Relaxed structures: Fe13Ge3

Biaxial strain was applied to Fe13Ge3 in the (001) plane. Positive strain is tensile. The atoms and the rest of the lattice relaxed, so that the only stress is the imposed one.

Fe13Ge3 (Pm-3m), spin-polarized, relaxed in PBEsol:
{"group": "Pm-3m", "cell": {"a": 5.627}, "sites": [["Fe", "1a", 0, 0, 0], ["Fe", "1b", 0.5, 0.5, 0.5], ["Fe", "3c", 0, 0.5, 0.5], ["Fe", "8g", 0.2523, 0.2523, 0.2523], ["Ge", "3d", 0, 0, 0.5]]}

Fe13Ge3 (Pm-3m), -0.75% biaxial strain in the (001) plane, spin-polarized, relaxed in PBEsol:
{"group": "P4/mmm", "cell": {"a": 5.585, "c": 5.691}, "sites": [["Fe", "1a", 0, 0, 0], ["Fe", "1c", 0.5, 0.5, 0], ["Fe", "1d", 0.5, 0.5, 0.5], ["Fe", "2e", 0, 0.5, 0.5], ["Fe", "8r", 0.2523, 0.2523, 0.2524], ["Ge", "1b", 0, 0, 0.5], ["Ge", "2f", 0, 0.5, 0]]}

Fe13Ge3 (Pm-3m), -0.75% biaxial strain in the (001) plane, spin-polarized, relaxed in r2SCAN (doubtful):
{"group": "P4/mmm", "cell": {"a": 5.728, "c": 5.858}, "sites": [["Fe", "1a", 0, 0, 0], ["Fe", "1c", 0.5, 0.5, 0], ["Fe", "1d", 0.5, 0.5, 0.5], ["Fe", "2e", 0, 0.5, 0.5], ["Fe", "8r", 0.2544, 0.2544, 0.2542], ["Ge", "1b", 0, 0, 0.5], ["Ge", "2f", 0, 0.5, 0]]}

Fe13Ge3 (Pm-3m), +0.75% biaxial strain in the (001) plane, spin-polarized, relaxed in PBEsol:
{"group": "P4/mmm", "cell": {"a": 5.669, "c": 5.57}, "sites": [["Fe", "1a", 0, 0, 0], ["Fe", "1c", 0.5, 0.5, 0], ["Fe", "1d", 0.5, 0.5, 0.5], ["Fe", "2e", 0, 0.5, 0.5], ["Fe", "8r", 0.2523, 0.2523, 0.2522], ["Ge", "1b", 0, 0, 0.5], ["Ge", "2f", 0, 0.5, 0]]}

Fe13Ge3 (Pm-3m), +0.75% biaxial strain in the (001) plane, spin-polarized, relaxed in r2SCAN (doubtful):
{"group": "P4/mmm", "cell": {"a": 5.815, "c": 5.684}, "sites": [["Fe", "1a", 0, 0, 0], ["Fe", "1c", 0.5, 0.5, 0], ["Fe", "1d", 0.5, 0.5, 0.5], ["Fe", "2e", 0, 0.5, 0.5], ["Fe", "8r", 0.2542, 0.2542, 0.2546], ["Ge", "1b", 0, 0, 0.5], ["Ge", "2f", 0, 0.5, 0]]}

Fe13Ge3 (Pm-3m), +1.5% biaxial strain in the (001) plane, spin-polarized, relaxed in PBEsol:
{"group": "P4/mmm", "cell": {"a": 5.711, "c": 5.518}, "sites": [["Fe", "1a", 0, 0, 0], ["Fe", "1c", 0.5, 0.5, 0], ["Fe", "1d", 0.5, 0.5, 0.5], ["Fe", "2e", 0, 0.5, 0.5], ["Fe", "8r", 0.2524, 0.2524, 0.2522], ["Ge", "1b", 0, 0, 0.5], ["Ge", "2f", 0, 0.5, 0]]}

Fe13Ge3 (Pm-3m), +1.5% biaxial strain in the (001) plane, spin-polarized, relaxed in r2SCAN (doubtful):
{"group": "P4/mmm", "cell": {"a": 5.858, "c": 5.616}, "sites": [["Fe", "1a", 0, 0, 0], ["Fe", "1c", 0.5, 0.5, 0], ["Fe", "1d", 0.5, 0.5, 0.5], ["Fe", "2e", 0, 0.5, 0.5], ["Fe", "8r", 0.254, 0.254, 0.2548], ["Ge", "1b", 0, 0, 0.5], ["Ge", "2f", 0, 0.5, 0]]}

Fe13Ge3 (Pm-3m), +1.5% biaxial strain in the (001) plane, other dimensions held, spin-polarized, relaxed in PBEsol:
{"group": "P4/mmm", "cell": {"a": 5.711, "c": 5.627}, "sites": [["Fe", "1a", 0, 0, 0], ["Fe", "1c", 0.5, 0.5, 0], ["Fe", "1d", 0.5, 0.5, 0.5], ["Fe", "2e", 0, 0.5, 0.5], ["Fe", "8r", 0.2525, 0.2525, 0.2523], ["Ge", "1b", 0, 0, 0.5], ["Ge", "2f", 0, 0.5, 0]]}

Fe13Ge3 (Pm-3m), +1.5% biaxial strain in the (001) plane, other dimensions held, spin-polarized, relaxed in r2SCAN (doubtful):
{"group": "P4/mmm", "cell": {"a": 5.858, "c": 5.772}, "sites": [["Fe", "1a", 0, 0, 0], ["Fe", "1c", 0.5, 0.5, 0], ["Fe", "1d", 0.5, 0.5, 0.5], ["Fe", "2e", 0, 0.5, 0.5], ["Fe", "8r", 0.2547, 0.2547, 0.2551], ["Ge", "1b", 0, 0, 0.5], ["Ge", "2f", 0, 0.5, 0]]}
